Relaxed structures: WSi2

In WSi2, one Si atom in 18 was replaced by Ge or Sb. All runs used one cell of 27 atoms, in which the atoms and the lattice relaxed.

WSi2 (P6222), relaxed in r2SCAN+D3(BJ)-ATM:
{"group": "P6_222", "cell": {"a": 4.565, "c": 6.593}, "sites": [["Si", "6i", 0.1636, 0.3271, 0], ["W", "3c", 0, 0.5, "2/3"]]}

WSi2 (P6222), relaxed in r2SCANh:
{"group": "P6_222", "cell": {"a": 4.568, "c": 6.594}, "sites": [["Si", "6i", 0.1635, 0.327, 0], ["W", "3c", 0, 0.5, "2/3"]]}

Ge substituting for Si in WSi2 (P6222), 1 in 18, relaxed in r2SCAN:
27
Lattice="-6.8896 3.9757 -0.0059 -6.8896 -3.9757 -0.0059 -2.2909 -3.9757 6.6184" pbc="T T T"
Ge -6.89 -2.689 -0.006
Si -4.575 -1.287 0.004
W -11.464 -0.013 -0.008
W -6.89 0.029 -0.006
Si -9.189 1.307 -0.008
Si -4.59 1.307 -0.004
Si -6.89 2.643 -0.006
Si -8.032 -3.338 2.23
W -10.327 -1.988 2.201
W -5.731 -1.981 2.211
Si -8.056 -0.654 2.19
Si -12.649 -0.649 2.195
Si -3.466 -0.648 2.209
Si -10.31 0.649 2.201
Si -5.717 0.654 2.2
W -8.038 1.993 2.202
Si -8.014 -4.63 4.417
Si -10.353 -3.321 4.407
Si -5.76 -3.326 4.406
W -12.633 -1.988 4.399
W -8.032 -1.983 4.404
W -3.449 -1.981 4.401
Si -10.311 -0.649 4.405
Si -5.714 -0.648 4.403
Si -8.038 0.638 4.377
Si -11.495 -5.263 6.603
W -4.606 -3.989 6.615

Ge substituting for Si in WSi2 (P6222), 1 in 18, relaxed in PBEsol:
27
Lattice="-6.8842 3.9727 -0.0055 -6.8842 -3.9727 -0.0055 -2.2894 -3.9727 6.6092" pbc="T T T"
Ge -6.884 -2.683 -0.006
Si -4.574 -1.29 0.004
W -11.455 -0.013 -0.008
W -6.884 0.028 -0.006
Si -9.182 1.307 -0.008
Si -4.587 1.307 -0.003
Si -6.884 2.642 -0.006
Si -8.027 -3.334 2.226
W -10.319 -1.987 2.199
W -5.727 -1.98 2.211
Si -8.048 -0.655 2.187
Si -12.638 -0.649 2.193
Si -3.463 -0.648 2.206
Si -10.303 0.649 2.197
Si -5.714 0.655 2.197
W -8.032 1.991 2.2
Si -8.009 -4.627 4.411
Si -10.344 -3.318 4.401
Si -5.755 -3.323 4.401
W -12.623 -1.987 4.394
W -8.026 -1.982 4.398
W -3.446 -1.98 4.393
Si -10.304 -0.649 4.4
Si -5.711 -0.648 4.398
Si -8.031 0.639 4.372
Si -11.484 -5.263 6.594
W -4.603 -3.986 6.606

Ge substituting for Si in WSi2 (P6222), 1 in 18, relaxed in r2SCAN+D3(BJ)-ATM:
27
Lattice="-6.8674 3.9631 -0.0058 -6.8674 -3.9631 -0.0058 -2.2836 -3.9631 6.6018" pbc="T T T"
Ge -6.867 -2.68 -0.006
Si -4.561 -1.283 0.004
W -11.427 -0.013 -0.009
W -6.867 0.027 -0.006
Si -9.159 1.303 -0.008
Si -4.575 1.303 -0.003
Si -6.867 2.636 -0.006
Si -8.006 -3.327 2.224
W -10.294 -1.982 2.195
W -5.713 -1.975 2.207
Si -8.031 -0.652 2.185
Si -12.608 -0.647 2.19
Si -3.456 -0.646 2.204
Si -10.277 0.647 2.195
Si -5.699 0.652 2.195
W -8.012 1.986 2.196
Si -7.988 -4.615 4.406
Si -10.32 -3.311 4.396
Si -5.742 -3.316 4.395
W -12.592 -1.982 4.389
W -8.007 -1.977 4.394
W -3.438 -1.975 4.389
Si -10.278 -0.647 4.395
Si -5.695 -0.646 4.392
Si -8.013 0.636 4.366
Si -11.458 -5.247 6.586
W -4.591 -3.976 6.599

Ge substituting for Si in WSi2 (P6222), 1 in 18, relaxed in r2SCANh:
27
Lattice="-6.8717 3.9654 -0.0058 -6.8717 -3.9654 -0.0058 -2.285 -3.9654 6.6028" pbc="T T T"
Ge -6.872 -2.682 -0.006
Si -4.564 -1.284 0.004
W -11.435 -0.013 -0.009
W -6.872 0.028 -0.006
Si -9.165 1.303 -0.008
Si -4.578 1.303 -0.004
Si -6.872 2.637 -0.006
Si -8.011 -3.328 2.224
W -10.3 -1.983 2.196
W -5.717 -1.976 2.207
Si -8.036 -0.652 2.185
Si -12.616 -0.647 2.19
Si -3.458 -0.646 2.204
Si -10.283 0.647 2.195
Si -5.702 0.653 2.195
W -8.017 1.987 2.197
Si -7.993 -4.617 4.406
Si -10.326 -3.313 4.396
Si -5.745 -3.318 4.396
W -12.6 -1.983 4.39
W -8.011 -1.978 4.394
W -3.44 -1.976 4.39
Si -10.284 -0.647 4.395
Si -5.699 -0.646 4.393
Si -8.018 0.637 4.367
Si -11.464 -5.25 6.588
W -4.594 -3.978 6.6

Sb substituting for Si in WSi2 (P6222), 1 in 18, relaxed in r2SCAN:
27
Lattice="-6.9404 3.9994 -0.014 -6.9404 -3.9994 -0.014 -2.3 -3.9994 6.6789" pbc="T T T"
Sb -6.94 -2.71 -0.014
Si -4.576 -1.269 0.02
W -6.94 0.049 -0.014
W -2.379 -0.025 0
Si -9.26 1.314 -0.015
Si -6.94 2.596 -0.014
W -10.4 -1.99 2.206
Si -12.734 -0.653 2.209
Si -8.129 -0.665 2.19
Si -3.503 -0.638 2.229
Si -10.371 0.649 2.209
Si -5.749 0.671 2.218
W -8.084 2 2.211
Si -8.136 -3.389 2.318
W -5.763 -1.971 2.278
Si -8.045 0.61 4.333
Si -5.81 -3.35 4.442
Si -10.432 -3.329 4.433
W -12.721 -1.99 4.431
W -8.097 -2 4.44
W -3.478 -1.971 4.387
Si -10.387 -0.653 4.428
Si -5.738 -0.638 4.436
Si -8.052 -4.665 4.461
Si -11.605 -5.268 6.631
W -13.802 -4.024 6.651
Si -6.921 -2.686 6.666

Sb substituting for Si in WSi2 (P6222), 1 in 18, relaxed in PBEsol:
27
Lattice="-6.9326 3.995 -0.0144 -6.9326 -3.995 -0.0144 -2.2971 -3.995 6.672" pbc="T T T"
Sb -6.933 -2.704 -0.014
Si -4.573 -1.271 0.019
W -6.933 0.048 -0.014
W -2.375 -0.024 -0.001
Si -9.249 1.314 -0.016
Si -6.933 2.595 -0.014
W -10.388 -1.988 2.202
Si -12.718 -0.652 2.206
Si -8.116 -0.668 2.186
Si -3.496 -0.638 2.226
Si -10.361 0.649 2.205
Si -5.745 0.671 2.215
W -8.075 1.998 2.208
Si -8.127 -3.384 2.314
W -5.756 -1.969 2.276
Si -8.035 0.611 4.329
Si -10.417 -3.324 4.428
Si -5.801 -3.346 4.438
W -12.707 -1.988 4.427
W -8.087 -1.997 4.435
W -3.474 -1.969 4.381
Si -10.377 -0.652 4.423
Si -5.733 -0.638 4.432
Si -8.046 -4.663 4.457
Si -11.59 -5.266 6.624
W -13.787 -4.019 6.644
Si -6.914 -2.681 6.66

Sb substituting for Si in WSi2 (P6222), 1 in 18, relaxed in r2SCAN+D3(BJ)-ATM:
27
Lattice="-6.9167 3.9866 -0.0138 -6.9167 -3.9866 -0.0138 -2.2923 -3.9866 6.6622" pbc="T T T"
Sb -6.917 -2.701 -0.014
Si -4.561 -1.265 0.02
W -6.917 0.048 -0.014
W -2.369 -0.025 0.001
Si -9.228 1.309 -0.015
Si -6.917 2.589 -0.014
W -10.365 -1.984 2.2
Si -12.691 -0.65 2.204
Si -8.101 -0.663 2.184
Si -3.49 -0.636 2.224
Si -10.336 0.647 2.202
Si -5.729 0.669 2.212
W -8.056 1.994 2.205
Si -8.107 -3.378 2.312
W -5.743 -1.966 2.272
Si -8.019 0.609 4.322
Si -10.396 -3.318 4.422
Si -5.79 -3.34 4.432
W -12.678 -1.984 4.421
W -8.069 -1.993 4.429
W -3.466 -1.966 4.377
Si -10.352 -0.65 4.417
Si -5.719 -0.636 4.425
Si -8.025 -4.65 4.45
Si -11.565 -5.252 6.614
W -13.756 -4.011 6.634
Si -6.898 -2.678 6.65
